Relaxed structures from a DFT study of Al on W's site in WO3 (P21/c)

They can include metastable forms and reference structures, such as a clean host or a free molecule. Learned potentials proposed many of the starting structures, and made any amorphous part.

A periodic cell (1 Al, 48 O and 15 W atoms, charge -2, net moment 1 μB), relaxed in DD-RSH-CAM:
64
Lattice="0 -10.3897 0 10.5708 0 0.0118 5.0934 -5.1948 7.7434" pbc="T T T"
O 1.291 -9.011 0.001
O 9.181 -6.663 0.01
O 4.118 -6.616 0.015
O 9.343 -1.457 0.018
W 1.274 -3.994 1.65
O 7.817 -10.455 1.748
O 5.163 -10.307 1.75
W 6.56 -9.185 1.654
O 10.419 -5.1 1.745
W 6.569 -3.873 1.677
O 2.517 -5.267 1.756
O 2.55 -10.459 1.902
O 10.446 -10.316 1.906
Al 1.294 -9.077 1.886
O 2.691 -7.831 1.941
O 7.789 -5.252 1.86
O 5.137 -5.104 1.898
O 10.58 -7.695 2.048
O 7.94 -2.64 1.956
O 5.304 -2.501 1.99
O 7.927 -7.879 2.108
O 5.36 -7.721 2.131
O 2.641 -2.701 2.112
O 10.616 -2.543 2.127
W 3.796 -11.683 2.189
W 9.326 -11.663 2.19
W 3.949 -6.59 2.195
W 9.213 -6.591 2.197
O 11.826 -9.146 3.833
O 9.093 -11.552 3.917
O 3.933 -11.52 3.922
O 6.497 -9.347 3.854
O 3.822 -6.365 3.927
O 9.223 -6.318 3.919
O 11.772 -4.155 3.859
O 6.528 -3.951 3.889
W 6.466 -9.009 5.544
W 11.739 -8.982 5.549
W 11.738 -3.815 5.549
O 10.236 -13.183 5.633
O 12.91 -12.866 5.619
O 4.98 -7.967 5.636
O 7.652 -7.683 5.611
W 6.437 -3.786 5.601
O 4.936 -13.161 5.694
O 10.247 -7.971 5.68
O 7.63 -12.862 5.849
O 10.595 -10.56 5.834
O 12.934 -7.659 5.762
O 13.18 -10.279 5.89
O 5.313 -5.346 5.933
O 7.912 -5.091 5.879
W 9.149 -11.601 6.048
O 5.29 -10.548 5.999
O 7.907 -10.287 5.968
W 9.124 -6.394 6.045
O 10.596 -5.367 6.007
O 13.202 -5.078 5.97
W 14.405 -11.591 6.051
W 14.419 -6.409 6.054
O 11.682 -14.07 7.687
O 11.64 -9.007 7.673
O 6.407 -8.88 7.684
O 8.99 -6.664 7.745

A periodic cell (1 Al, 48 O and 15 W atoms, charge +3), relaxed in DD-RSH-CAM:
64
Lattice="0 -10.3897 0 10.5708 0 0.0118 5.0934 -5.1948 7.7434" pbc="T T T"
O 9.444 -6.696 0.072
O 4.166 -1.51 0.066
O 9.187 -1.372 0.054
O 1.545 -10.659 0.965
O 11.235 -9.793 1.076
O 7.752 -5.351 1.511
O 5.049 -5.059 1.616
W 6.523 -4.093 1.601
O 2.477 -10.45 1.709
W 6.413 -9.001 1.675
W 1.102 -3.777 1.667
O 7.856 -10.448 1.821
O 5.103 -10.295 1.83
O 5.334 -7.603 1.92
O 2.403 -5.229 1.85
O 10.296 -4.886 1.867
O 2.764 -2.645 1.941
O 10.726 -2.153 1.918
O 2.756 -7.935 2.01
O 7.98 -7.872 2.049
W 3.728 -6.424 2.125
W 8.965 -11.809 2.164
W 9.124 -6.512 2.246
O 8.005 -2.86 2.193
W 4.144 -1.524 2.199
O 10.619 -7.467 2.289
O 5.535 -2.569 2.332
Al 11.848 -8.561 2.511
O 6.597 -4.445 3.719
O 9.218 -11.455 3.834
O 6.443 -9.127 3.801
O 3.862 -6.271 3.83
O 11.746 -3.859 3.803
O 3.851 -11.556 3.861
O 11.73 -9.48 3.926
O 8.924 -6.18 3.922
O 7.758 -12.998 5.442
W 6.625 -3.984 5.374
W 6.4 -8.921 5.514
W 11.704 -3.725 5.527
O 10.343 -7.82 5.611
O 12.996 -7.783 5.628
O 10.356 -12.962 5.697
O 13.078 -12.955 5.743
W 11.898 -9.177 5.69
O 4.98 -7.823 5.668
O 7.685 -7.686 5.732
O 5.206 -13.131 5.757
O 7.713 -10.345 5.836
O 5.161 -10.438 5.873
O 10.402 -5.175 5.864
O 13.002 -5.185 5.855
W 9.03 -11.541 6.026
O 5.144 -5.198 5.957
W 4.016 -11.784 6.096
O 10.4 -10.38 6.065
O 13.092 -10.413 6.052
W 9.245 -6.527 6.072
W 14.347 -6.339 6.068
O 7.702 -5.117 6.227
O 11.655 -14.145 7.709
O 8.873 -11.84 7.713
O 6.315 -8.909 7.699
O 11.645 -8.756 7.691

A periodic cell (48 O and 16 W atoms), relaxed in DD-RSH-CAM:
64
Lattice="0 -10.3897 0 10.5708 0 0.0118 5.0934 -5.1948 7.7434" pbc="T T T"
O 9.351 -6.722 0.044
O 3.932 -6.647 0.039
O 4.062 -1.53 0.035
O 9.196 -1.461 0.037
W 1.314 -9.216 1.66
W 6.42 -9.026 1.676
W 6.597 -4.02 1.67
W 1.137 -3.834 1.672
O 2.56 -10.5 1.757
O 7.788 -10.428 1.838
O 5.129 -10.257 1.794
O 10.435 -10.269 1.758
O 7.844 -5.297 1.79
O 2.498 -5.248 1.832
O 5.142 -5.062 1.766
O 10.42 -5.075 1.796
O 5.378 -7.598 2.034
O 10.654 -2.419 2.03
O 2.726 -7.898 2.115
O 8.012 -7.896 2.054
O 10.715 -7.681 2.118
O 2.725 -2.711 2.064
O 8 -2.69 2.121
O 5.427 -2.47 2.108
W 3.971 -11.82 2.196
W 9.069 -11.645 2.191
W 9.261 -6.625 2.205
W 3.787 -6.451 2.191
O 11.83 -9.367 3.84
O 6.47 -9.216 3.831
O 6.532 -4.151 3.846
O 11.754 -4.023 3.837
O 3.903 -11.534 3.901
O 9.174 -11.45 3.902
O 9.199 -6.355 3.91
O 3.886 -6.251 3.903
W 11.907 -9.136 5.548
W 6.435 -8.97 5.54
W 11.718 -3.772 5.546
O 7.705 -12.913 5.632
O 12.995 -7.718 5.611
W 6.621 -3.942 5.554
O 5.046 -13.153 5.675
O 10.273 -13.094 5.664
O 12.978 -12.895 5.685
O 10.346 -7.964 5.681
O 5.004 -7.888 5.664
O 7.708 -7.714 5.679
O 5.252 -10.496 5.938
O 7.825 -10.315 5.932
O 10.536 -5.307 5.945
O 7.88 -5.179 5.935
O 13.107 -5.111 5.94
O 10.525 -10.496 5.988
O 13.167 -10.364 5.957
O 5.233 -5.294 6
W 14.546 -11.751 6.074
W 9.1 -11.569 6.08
W 9.263 -6.561 6.064
W 14.38 -6.372 6.081
O 6.46 -14.1 7.704
O 11.648 -14.082 7.704
O 6.376 -8.891 7.701
O 11.751 -8.916 7.716

A periodic cell (1 Al, 48 O and 15 W atoms, charge +3), relaxed in HSE06:
64
Lattice="0 -10.3897 0 10.5708 0 0.0118 5.0934 -5.1948 7.7434" pbc="T T T"
O 4.095 -1.547 0.048
O 9.175 -1.502 0.034
O 9.429 -6.773 0.061
O 1.529 -10.706 0.813
O 11.119 -9.831 0.996
O 7.74 -5.348 1.544
O 5.026 -5.009 1.523
W 6.518 -4.063 1.575
O 2.406 -10.447 1.748
W 6.438 -8.982 1.661
W 1.125 -3.787 1.661
O 7.878 -10.437 1.759
O 5.109 -10.243 1.769
O 2.403 -5.249 1.812
O 10.302 -4.921 1.802
O 5.385 -7.554 1.982
O 2.754 -2.674 2.029
O 10.702 -2.21 1.993
O 8.012 -7.879 2.1
W 4.067 -11.837 2.203
W 8.984 -11.795 2.203
O 2.768 -7.913 2.177
W 3.751 -6.431 2.163
O 10.668 -7.536 2.339
W 9.201 -6.534 2.259
O 8.002 -2.837 2.275
O 5.494 -2.492 2.263
Al 11.867 -8.799 2.373
O 6.467 -4.41 3.684
O 6.488 -9.206 3.803
O 11.752 -3.975 3.809
O 3.85 -11.433 3.882
O 9.186 -11.397 3.89
O 3.935 -6.149 3.871
O 8.991 -6.135 3.949
O 11.7 -9.522 3.955
W 6.431 -3.923 5.334
O 7.667 -13.024 5.513
W 6.423 -8.94 5.517
O 12.949 -7.677 5.524
W 11.705 -3.735 5.53
O 5.017 -13.188 5.574
O 10.261 -13.049 5.624
O 4.926 -7.922 5.611
O 10.282 -7.938 5.597
O 12.975 -12.839 5.672
W 11.893 -9.117 5.673
O 7.612 -7.557 5.684
O 5.265 -10.513 5.933
O 7.802 -10.29 5.899
O 10.488 -5.258 5.928
O 13.14 -5.078 5.933
O 5.323 -5.327 6.045
W 14.506 -11.699 6.101
W 9.091 -11.554 6.067
O 13.188 -10.299 6.103
W 9.257 -6.57 6.052
W 14.369 -6.376 6.069
O 10.505 -10.463 6.168
O 7.79 -4.988 6.243
O 11.668 -14.048 7.678
O 8.886 -11.935 7.746
O 6.346 -8.842 7.678
O 11.716 -8.659 7.669

A periodic cell (48 O and 16 W atoms), relaxed in HSE06:
64
Lattice="0 -10.3897 0 10.5708 0 0.0118 5.0934 -5.1948 7.7434" pbc="T T T"
O 3.916 -6.75 0.049
O 4.019 -1.629 0.042
O 9.308 -6.808 0.053
O 9.179 -1.562 0.051
O 2.503 -10.556 1.715
O 5.07 -10.236 1.719
O 10.375 -10.237 1.694
W 1.29 -9.218 1.654
W 6.421 -9.048 1.677
O 7.796 -5.347 1.745
O 5.092 -5.039 1.707
O 10.37 -5.046 1.727
W 6.574 -4.018 1.666
W 1.141 -3.849 1.675
O 7.734 -10.489 1.789
O 2.455 -5.305 1.783
O 8.037 -7.953 2.139
O 5.413 -7.579 2.091
O 2.752 -2.766 2.146
O 5.457 -2.441 2.146
O 10.687 -2.389 2.091
W 3.958 -11.818 2.205
W 9.07 -11.672 2.201
O 2.752 -7.955 2.184
O 10.747 -7.649 2.152
W 9.246 -6.627 2.211
W 3.788 -6.481 2.2
O 8.029 -2.749 2.2
O 11.806 -9.45 3.83
O 6.45 -9.327 3.829
O 6.509 -4.24 3.845
O 11.739 -4.13 3.835
O 3.914 -11.464 3.912
O 9.179 -11.384 3.914
O 9.21 -6.278 3.919
O 3.887 -6.196 3.915
W 11.898 -9.14 5.54
W 6.427 -8.991 5.538
O 12.924 -7.667 5.549
W 11.713 -3.791 5.544
O 4.974 -13.222 5.637
O 10.203 -13.175 5.622
O 7.637 -12.854 5.556
O 12.912 -12.843 5.612
O 4.932 -7.966 5.625
O 10.271 -8.043 5.637
O 7.638 -7.657 5.599
W 6.615 -3.938 5.555
O 5.315 -10.57 6.015
O 7.888 -10.256 5.998
O 13.224 -10.309 5.991
O 10.591 -5.383 6.025
O 7.933 -5.122 5.981
O 13.16 -5.064 5.997
W 14.539 -11.768 6.076
W 9.105 -11.589 6.088
O 10.588 -10.578 6.055
W 9.254 -6.581 6.066
W 14.387 -6.392 6.093
O 5.289 -5.368 6.066
O 6.469 -14.033 7.696
O 11.661 -14.012 7.699
O 11.751 -8.85 7.709
O 6.388 -8.813 7.699

A periodic cell (1 Al, 48 O and 15 W atoms, charge +3, net moment 2 μB), relaxed in DD-RSH-CAM:
64
Lattice="0 -10.3897 0 10.5708 0 0.0118 5.0934 -5.1948 7.7434" pbc="T T T"
O 4.125 -1.455 0.045
O 9.423 -6.691 0.062
O 9.28 -1.423 0.095
O 1.352 -10.822 0.994
O 10.895 -10.041 1.337
O 2.374 -10.36 1.601
W 6.417 -9.019 1.641
O 7.752 -5.313 1.602
O 5.021 -5.026 1.633
W 6.5 -4.077 1.63
O 2.457 -5.298 1.742
W 1.245 -3.991 1.667
O 7.746 -10.42 1.752
O 5.059 -10.206 1.808
O 10.35 -4.987 1.859
O 7.96 -7.879 2.015
O 5.374 -7.546 2.011
O 2.723 -2.649 1.956
O 10.689 -2.277 1.98
W 8.925 -11.724 2.087
O 2.709 -7.892 2.116
W 4.038 -11.844 2.175
W 9.172 -6.566 2.231
W 3.837 -6.545 2.186
O 7.954 -2.748 2.213
O 5.448 -2.487 2.234
O 10.612 -7.592 2.266
Al 11.828 -8.797 2.385
O 9.308 -11.369 3.731
O 6.534 -4.345 3.712
O 6.466 -9.15 3.801
O 11.79 -3.901 3.767
O 3.827 -11.507 3.855
O 3.871 -6.229 3.874
O 8.976 -6.234 3.91
O 11.783 -9.421 3.983
O 7.767 -12.933 5.409
W 6.642 -3.922 5.37
W 6.421 -8.919 5.507
W 11.709 -3.72 5.5
O 10.359 -12.961 5.599
O 5.008 -7.806 5.643
O 13.069 -12.942 5.711
W 11.933 -9.128 5.711
O 10.354 -7.831 5.658
O 7.699 -7.676 5.722
O 13.034 -7.738 5.68
O 5.196 -13.113 5.767
O 10.46 -5.184 5.844
O 5.192 -10.434 5.886
O 7.762 -10.322 5.874
O 13.063 -5.15 5.929
O 5.192 -5.191 5.99
W 4.006 -11.747 6.089
W 9.073 -11.53 6.053
O 10.441 -10.398 6.097
O 13.123 -10.387 6.077
W 9.254 -6.509 6.054
W 14.4 -6.318 6.083
O 7.76 -5.081 6.117
O 11.594 -14.07 7.679
O 8.932 -11.909 7.723
O 6.293 -8.877 7.716
O 11.668 -8.75 7.716
